Relaxed structures: HfTiO4

In HfTiO4, every Ti atom was replaced by Zr, Nb or W. Each began in the structure of HfTiO4, and the atoms and the lattice relaxed within its symmetry.

HfTiO4 (Pmn21), unstable to distortion according to a learned potential, relaxed in PBE:
{"group": "Pmn2_1", "cell": {"a": 3.123, "b": 9.505, "c": 4.744}, "sites": [["Hf", "2a", 0, 0.8669, 0.504], ["O", "2a", 0, 0.031, 0.7998], ["O", "2a", 0, 0.2344, 0.2066], ["O", "2a", 0, 0.5231, 0.8028], ["O", "2a", 0, 0.7108, 0.1813], ["Ti", "2a", 0, 0.3832, 0.5054]]}

HfZrO4 (Pmn21), relaxed in PBE:
{"group": "Pmn2_1", "cell": {"a": 3.251, "b": 9.785, "c": 4.89}, "sites": [["Hf", "2a", 0, 0.8757, 0.4998], ["O", "2a", 0, 0.0275, 0.8046], ["O", "2a", 0, 0.221, 0.1936], ["O", "2a", 0, 0.5284, 0.8058], ["O", "2a", 0, 0.7231, 0.1961], ["Zr", "2a", 0, 0.3743, 0.5]]}

HfNbO4 (Pmn21), unstable to distortion according to a learned potential, relaxed in PBE:
{"group": "Pmn2_1", "cell": {"a": 3.121, "b": 9.777, "c": 4.908}, "sites": [["Hf", "2a", 0, 0.8734, 0.5032], ["Nb", "2a", 0, 0.3775, 0.4993], ["O", "2a", 0, 0.0258, 0.8107], ["O", "2a", 0, 0.2283, 0.2009], ["O", "2a", 0, 0.5225, 0.7901], ["O", "2a", 0, 0.7231, 0.1958]]}

HfNbO4 (Pmn21), held on the lattice of HfTiO4, relaxed in PBE:
{"group": "Pmn2_1", "cell": {"a": 3.123, "b": 9.505, "c": 4.744}, "sites": [["Hf", "2a", 0, 0.8736, 0.5023], ["Nb", "2a", 0, 0.377, 0.4987], ["O", "2a", 0, 0.0197, 0.8223], ["O", "2a", 0, 0.2333, 0.1894], ["O", "2a", 0, 0.5185, 0.8022], ["O", "2a", 0, 0.7281, 0.185]]}
